Relaxed structures: VPd3

In VPd3, one Pd atom in 24 (site 1 of 2) was replaced by Ag or Au. All runs used one cell of 32 atoms, in which the atoms and the lattice relaxed.

VPd3 (I4/mmm), spin-polarized, relaxed in PBEsol:
{"group": "I4/mmm", "cell": {"a": 3.814, "c": 7.706}, "sites": [["Pd", "2b", 0, 0, 0.5], ["Pd", "4d", 0, 0.5, 0.25], ["V", "2a", 0, 0, 0]]}

Ag substituting for Pd (site 1 of 2) in VPd3 (I4/mmm), 1 in 24, spin-polarized, relaxed in PBEsol (doubtful):
{"group": "P4/mmm", "cell": {"a": 7.649, "c": 7.714}, "sites": [["Ag", "1b", 0, 0, 0.5], ["Pd", "1d", 0.5, 0.5, 0.5], ["Pd", "2e", 0, 0.5, 0.5], ["Pd", "4j", 0.2493, 0.2493, 0], ["Pd", "8s", 0, 0.2507, 0.2506], ["Pd", "8t", 0.25, 0.5, 0.2501], ["V", "1a", 0, 0, 0], ["V", "1c", 0.5, 0.5, 0], ["V", "2f", 0, 0.5, 0], ["V", "4k", 0.2557, 0.2557, 0.5]]}

Au substituting for Pd (site 1 of 2) in VPd3 (I4/mmm), 1 in 24, spin-polarized, relaxed in PBEsol (doubtful):
{"group": "P4/mmm", "cell": {"a": 7.642, "c": 7.735}, "sites": [["Au", "1b", 0, 0, 0.5], ["Pd", "1d", 0.5, 0.5, 0.5], ["Pd", "2e", 0, 0.5, 0.5], ["Pd", "4j", 0.2502, 0.2502, 0], ["Pd", "8s", 0, 0.2513, 0.2491], ["Pd", "8t", 0.2504, 0.5, 0.2507], ["V", "1a", 0, 0, 0], ["V", "1c", 0.5, 0.5, 0], ["V", "2f", 0, 0.5, 0], ["V", "4k", 0.2542, 0.2542, 0.5]]}
